Relaxed structures: Y6C2N

Films of Y6C2N with (010) faces were cut to different thicknesses. Each has the bulk's composition, and bare surfaces. Indices refer to the conventional cell of the ordered crystal (C2/m). On the hexagonal axes of the simpler crystal in which C and N aren't told apart, (010) is of the type {11-20}. The in-plane lattice was held at the bulk's, and all atoms relaxed.

The (010) surface of Y6C2N (C2/m), 3.5 Å film, relaxed in r2SCAN:
18
Lattice="15.6538 -0.0388 0 -1.4706 7.1666 0 0 0 14.7663" pbc="T T F"
Y 14.694 1.696 5.975
Y -0.511 5.432 5.975
Y 10.588 0.59 6.585
Y 3.595 6.538 6.585
Y 5.25 3.041 6.708
Y 8.933 4.087 6.708
N 0 0 6.904
C 12.788 1.116 7.03
C 1.395 6.011 7.03
C 9.958 2.409 7.736
C 4.226 4.719 7.736
N 7.092 3.564 7.862
Y 1.841 0.523 8.058
Y 12.342 6.605 8.058
Y 12.157 2.936 8.181
Y 2.026 4.192 8.181
Y 8.052 1.829 8.792
Y 6.132 5.299 8.792

The (010) surface of Y6C2N (C2/m), 3.5 Å film, relaxed in PBEsol:
18
Lattice="15.4549 0.0085 0 -1.4305 7.1025 0 0 0 14.7663" pbc="T T F"
Y 14.582 1.715 6.121
Y -0.558 5.396 6.121
Y 10.485 0.602 6.563
Y 5.128 3.042 6.584
Y 8.897 4.069 6.584
Y 3.539 6.509 6.563
N 0 0 7.144
C 12.64 1.154 7.083
C 1.384 5.957 7.083
N 7.012 3.556 7.623
C 9.827 2.41 7.684
C 4.198 4.701 7.684
Y 1.885 0.514 8.183
Y 11.982 2.962 8.204
Y 2.043 4.149 8.204
Y 12.14 6.597 8.183
Y 7.885 1.849 8.646
Y 6.14 5.262 8.646

The (010) surface of Y6C2N (C2/m), 5.3 Å film, relaxed in r2SCAN:
27
Lattice="15.6538 -0.0388 0 -1.4706 7.1666 0 0 0 16.5326" pbc="T T F"
Y 10.605 0.755 6.434
Y 4.959 3.23 6.409
Y 9.225 3.898 6.409
Y 3.579 6.373 6.434
Y 15.067 1.54 6.475
Y -0.884 5.587 6.475
C 12.846 1.141 6.702
C 1.337 5.987 6.702
N 7.092 3.564 6.768
N 0 0 8.266
Y 2.433 0.497 8.266
Y 7.474 1.86 8.266
C 9.892 2.411 8.266
Y 12.417 2.844 8.266
Y 1.766 4.284 8.266
C 4.292 4.717 8.266
Y 6.709 5.268 8.266
Y 11.75 6.631 8.266
C 12.846 1.141 9.831
N 7.092 3.564 9.764
C 1.337 5.987 9.831
Y 10.605 0.755 10.098
Y 15.067 1.54 10.057
Y 4.959 3.23 10.123
Y 9.225 3.898 10.123
Y -0.884 5.587 10.057
Y 3.579 6.373 10.098

The (010) surface of Y6C2N (C2/m), 5.3 Å film, relaxed in PBEsol:
27
Lattice="15.4549 0.0085 0 -1.4305 7.1025 0 0 0 16.5326" pbc="T T F"
Y 10.448 0.788 6.495
Y 14.917 1.577 6.534
Y 4.876 3.207 6.469
Y 9.148 3.904 6.469
Y -0.893 5.534 6.534
Y 3.577 6.323 6.495
C 12.694 1.181 6.699
C 1.331 5.93 6.699
N 7.012 3.556 6.758
N 0 0 8.266
Y 2.429 0.496 8.266
Y 7.363 1.874 8.266
C 9.789 2.406 8.266
Y 12.292 2.868 8.266
Y 1.732 4.243 8.266
C 4.236 4.705 8.266
Y 6.662 5.237 8.266
Y 11.595 6.615 8.266
C 12.694 1.181 9.833
N 7.012 3.556 9.775
C 1.331 5.93 9.833
Y 10.448 0.788 10.038
Y 14.917 1.577 9.999
Y -0.893 5.534 9.999
Y 3.577 6.323 10.038
Y 4.876 3.207 10.064
Y 9.148 3.904 10.064

The (010) surface of Y6C2N (C2/m), 7.1 Å film, relaxed in r2SCAN:
36
Lattice="15.6538 -0.0388 0 -1.4706 7.1666 0 0 0 18.2989" pbc="T T F"
Y 10.627 0.763 6.442
Y 4.97 3.183 6.415
Y 9.213 3.945 6.415
Y 3.556 6.365 6.442
Y 15.072 1.545 6.516
Y -0.889 5.583 6.516
C 12.861 1.155 6.898
N 7.092 3.564 6.91
C 1.322 5.973 6.898
C 9.906 2.389 7.99
C 4.277 4.738 7.99
N 0 0 8.104
Y 2.408 0.512 8.342
Y 7.534 1.866 8.318
Y 12.359 2.883 8.314
Y 1.825 4.245 8.314
Y 6.649 5.262 8.318
Y 11.776 6.616 8.342
Y 10.387 0.642 9.985
Y 15.211 1.66 9.981
Y 4.684 3.052 9.957
Y 9.499 4.076 9.957
Y -1.028 5.468 9.981
Y 3.796 6.486 9.985
N 7.092 3.564 10.195
C 12.839 1.136 10.309
C 1.344 5.992 10.309
N 0 0 11.389
C 9.884 2.37 11.401
C 4.299 4.758 11.401
Y 7.674 1.98 11.783
Y 6.51 5.148 11.783
Y 2.121 0.381 11.884
Y 12.118 2.762 11.857
Y 2.065 4.366 11.857
Y 12.062 6.747 11.884

The (010) surface of Y6C2N (C2/m), 7.1 Å film, relaxed in PBEsol:
36
Lattice="15.4549 0.0085 0 -1.4305 7.1025 0 0 0 18.2989" pbc="T T F"
Y 10.48 0.792 6.502
Y 4.887 3.154 6.488
Y 9.138 3.957 6.488
Y 3.545 6.32 6.502
Y 14.923 1.581 6.583
Y -0.898 5.53 6.583
N 7.012 3.556 6.849
C 12.711 1.184 6.875
C 1.314 5.927 6.875
C 9.8 2.395 8.04
C 4.224 4.716 8.04
N 0 0 8.151
Y 7.414 1.896 8.327
Y 12.242 2.884 8.339
Y 1.783 4.227 8.339
Y 6.61 5.215 8.327
Y 2.397 0.509 8.358
Y 11.627 6.602 8.358
Y 4.615 3.046 9.941
Y 9.41 4.065 9.941
Y 10.225 0.68 9.96
Y 15.053 1.668 9.972
Y -1.029 5.443 9.972
Y 3.799 6.431 9.96
N 7.012 3.556 10.148
C 12.667 1.169 10.259
C 1.358 5.942 10.259
N 0 0 11.45
C 9.757 2.38 11.424
C 4.268 4.731 11.424
Y 7.545 1.983 11.716
Y 6.48 5.128 11.716
Y 2.126 0.402 11.811
Y 11.988 2.772 11.797
Y 2.037 4.339 11.797
Y 11.899 6.709 11.811
